Crystal record: BaTi2HfO6 (I-42m)

This crystal was derived from BaAl2ZrO6 (I-42m; itself made from LaAlO3 by substitution) by replacing Zr by Sn, then replacing Sn by Hf, then replacing Al by Ti.

Method
We optimised the atoms and lattice with plane-wave PBEsol in Quantum ESPRESSO, keeping the symmetry. For comparison we relaxed it with the machine-learned potential SevenNet-0.

Computing times, on virtual CPUs of a shared server
Method | k-points | One run
PBEsol (Quantum ESPRESSO) | 8×8×8 | 3.2 min on 8 CPUs
SevenNet-0 | n/a | under 1 s on 1 CPU
One run is the wall time to compute the 10-atom cell from scratch, at fixed geometry with those k-points, plus any analysis of its bands, orbitals and charges, which differs between methods.

A machine-learned potential finds that this structure, once disturbed, distorts and gains at least 78 meV per atom. The density of states is a broadened average over interpolated bands, and can be 20% or more from the value at the Fermi level itself. PBEsol often misses the gap of magnetic compounds like this one. Bulk BaTi2HfO6 was computed with parallel spins. At its relaxed geometry under PBEsol, one antiparallel start ends about 50 meV per magnetic atom higher, and no other order was tried.

Structure
The crystal is tetragonal, I-42m (No. 121), with a = 5.476 Å, c = 7.861 Å. Its sites are O 8i (0.325, 0.325, 0.202), 4c (0, 1/2, 0); Ti 4d (0, 1/2, 1/4); Hf 2b (0, 0, 1/2); Ba 2a (0, 0, 0).

Properties
Property | Method and value
Formation energy (eV/atom) | PBEsol gives −2.978, SevenNet-0 gives −2.944
Spin moment per atom (μB) | PBEsol gives 0.20
Volume per atom (Å³) | PBEsol gives 11.78, SevenNet-0 gives 12.10
Density of states at E_F (states/eV per atom) | PBEsol gives 0.45

It has no band gap in PBEsol, and the states at the Fermi level are mainly Ti d.

Stability
At 0 K, SevenNet-0 finds it unstable, with imaginary vibration at the zone centre (down to 202i cm⁻¹).